Crystal record: MgTaCo6 (P4/mmm)

This crystal was modelled from MgTaPd6 (P4/mmm) by replacing Pd by Co.

Method
Structure relaxed by PBEsol in a DFT program. Relaxed separately: the hybrid HSE06, the machine-learned potential SevenNet-0 and r2SCAN.

Computing times, on virtual CPUs of a shared AMD EPYC server
Method | k-points | One run
PBEsol | 10×10×5 | 51 s on 1 CPU
r2SCAN | 10×10×5 | 50 s on 1 CPU
HSE06 | 8×8×4 | 68 s on 8 CPUs
SevenNet-0 | n/a | under 1 s on 1 CPU
PBEsol+DMFT (w2dynamics) | 12×12×6 | not given
One run is the wall time to compute the 8-atom cell from scratch, at fixed geometry with those k-points, plus any analysis of its bands, orbitals and charges, which differs between methods. DMFT's k-points and times are for primitive cells, which can have fewer atoms, and one run covers its bands and all the iterations of its loop.

HSE06 tends to make a metal's bands too wide and its moments too large, so a GGA is often nearer to measurement. The density of states is a broadened average over interpolated bands, and can be 20% or more from the value at the Fermi level itself. Bulk MgTaCo6 was computed with parallel spins. At its relaxed geometry under PBEsol, one antiparallel start ends within 15 meV per magnetic atom, so the true order is left open.

Structure
The crystal is tetragonal (P4/mmm). Its primitive cell in extended XYZ format, in Å:
8
Lattice="3.6391 0 0 0 3.6391 0 0 0 7.0692" pbc="T T T"
Mg 0 0 0
Co 1.82 1.82 0
Co 1.82 1.82 3.535
Co 0 1.82 1.755
Co 0 1.82 5.314
Co 1.82 0 1.755
Co 1.82 0 5.314
Ta 0 0 3.535

Stability
At 0 K, PBEsol finds no imaginary vibration at the zone centre, though HSE06 finds it unstable, with imaginary vibration at the zone centre (down to 464i cm⁻¹).

Properties
Property | Method and value
Formation energy (eV/atom) | PBEsol gives −0.002, HSE06 gives −0.013, SevenNet-0 gives −0.070, r2SCAN gives 0.059
Spin moment per atom (μB) | PBEsol gives 0.80, HSE06 gives 0.93, r2SCAN gives 0.85
Volume per atom (Å³) | PBEsol gives 11.70, HSE06 gives 12.72, SevenNet-0 gives 12.08, r2SCAN gives 12.08
Bulk modulus (GPa) | PBEsol gives 202, SevenNet-0 gives 158, r2SCAN gives 181
Density of states at E_F (states/eV per atom) | PBEsol gives 1.28, HSE06 gives 0.43, r2SCAN gives 0.49
Shear modulus (GPa) | PBEsol gives 76, SevenNet-0 gives 56, r2SCAN gives 77

It has no band gap in PBEsol, and the states at the Fermi level are mainly Co d. It has none in HSE06 either. Dynamical mean-field theory (PBEsol+DMFT in w2dynamics; U = 7.3 eV and J = 0.88 eV on Co d) describes the paramagnet at 600 K. Such results depend on U and J. The paramagnet is a metal whose quasiparticles are damped, so its mass enhancement is rough. It has a mass enhancement of 2.2 and unscreened d moments of up to 1.0 μB.